Sn2PtTe4SSe (P3m1)

This crystal was derived from Sn2PtS5Se (P3m1; itself made from SnS2 by substitution) by replacing 80% of the S by Te in an ordered pattern.

How was it computed?
The geometry is from PBE+D3(BJ) (GPAW, 550 eV cutoff) under symmetry constraints.

Computing times, on virtual CPUs of a shared server
Method | k-points | One run
PBE+D3(BJ) (GPAW) | 10×10×2 | 2.9 min on 2 CPUs
One run is the wall time to compute the 9-atom cell from scratch, at fixed geometry with those k-points, plus any analysis of its bands, orbitals and charges, which differs between methods.

The density of states is a broadened average over interpolated bands, and can be 20% or more from the value at the Fermi level itself. The formation energy's elemental references include the S8 molecule.

Where are the atoms?
data_Sn2PtTe4SSe
_symmetry_space_group_name_H-M 'P3m1'
_symmetry_Int_Tables_number 156
_cell_length_a 3.997
_cell_length_b 3.997
_cell_length_c 16.665
_cell_angle_alpha 90
_cell_angle_beta 90
_cell_angle_gamma 120
loop_
_atom_site_label
_atom_site_fract_x
_atom_site_fract_y
_atom_site_fract_z
Te1 0.3333 0.6667 0.1168
Te2 0.6667 0.3333 0.2639
S1 0.3333 0.6667 0.408
Te3 0.6667 0.3333 0.542
Te4 0.3333 0.6667 0.7605
Se1 0.6667 0.3333 0.9107
Sn1 0 0 0.0045
Sn2 0 0 0.6505
Pt1 0 0 0.3431

What is known of its stability?
Its PBE+D3(BJ) energy of mixing from Sn2PtS5Se and Sn2PtTe5Se in the P3m1 structure is +83 meV/atom.

What does the calculation predict?
Property | PBE+D3(BJ)
Formation energy (eV/atom) | −0.217
Volume per atom (Å³) | 25.61
Density of states within 0.4 eV of E_F (states/eV per atom) | 0.44

It has no band gap in PBE+D3(BJ).